Monoclinic SrGeS2 from first principles

The starting structure is a calculated one from the Alexandria database (agm003611991).

We optimised the atoms and lattice with plane-wave PBEsol in Quantum ESPRESSO, keeping the symmetry. We then ran the hybrid HSE06 (VASP) on the result.

Computing times, on virtual CPUs of a shared Intel Xeon server
Method | k-points | One run
PBEsol (Quantum ESPRESSO) | 8×7×5 | 2.4 min on 2 CPUs
r2SCAN (VASP) | 8×7×5 | not given
MS1 (VASP) | 8×7×5 | not given
ωB97X (VASP) | 4×4×3 | not given
HSE06 (VASP) | 4×4×3 | not given
One run is the wall time to compute the 4-atom cell from scratch, at fixed geometry with those k-points, plus any analysis of its bands, orbitals and charges, which differs between methods.

The formation energy's elemental references include the S8 molecule. A mobility here is the drift mobility that phonons alone allow, with no impurities, defects or alloy disorder; a Hall mobility can be 0.6 to 2 times that. It is from the Boltzmann equation at the PBEsol geometry, with bands fitted to a separate HSE06 run and spin–orbit coupling added. The phonons and couplings are PBEsol's, as the program for them takes no meta-GGA. The phonons are adjusted to match the speeds of sound and zone-centre vibrations of PBEsol (Quantum ESPRESSO), and PBEsol's permittivity is lowered by a rule tuned to measured ones. In tests with r2SCAN the mobility was 0.7 to 1.2 times the highest measured one for the purest crystals (Si, Ge, GaAs and InP). Across 33 crystals this ratio was typically 1.3, as it was with PBEsol, and between 0.8 and 5 in four cases out of five. A change of under about 10% can be numerical.

The crystal is monoclinic, Pm (No. 6), with a = 4.069 Å, b = 4.035 Å, c = 5.714 Å, β = 106.7°. Its sites are S 1a (0.280, 0, 0.556), 1b (0.540, 1/2, 0.117); Ge 1b (0.634, 1/2, 0.531); Sr 1a (0.995, 0, 0.997).

Property | PBEsol | HSE06
Band gap (eV) | 0.83 | 1.36
Formation energy (eV/atom) | −1.264 | n/a
Volume per atom (Å³) | 22.46 | n/a
Electron mobility at 300 K (mean over directions), in cm²/(V s) | 81 | n/a

In PBEsol the gap is nearly direct; the valence edge is mainly S p and Ge s. ωB97X typically makes a semiconductor's gap 4.2 eV too wide. The hybrid ωB97X in the program VASP disagrees on the band gap, giving 5.37 eV.

At 0 K, PBEsol finds no imaginary vibration at the zone centre.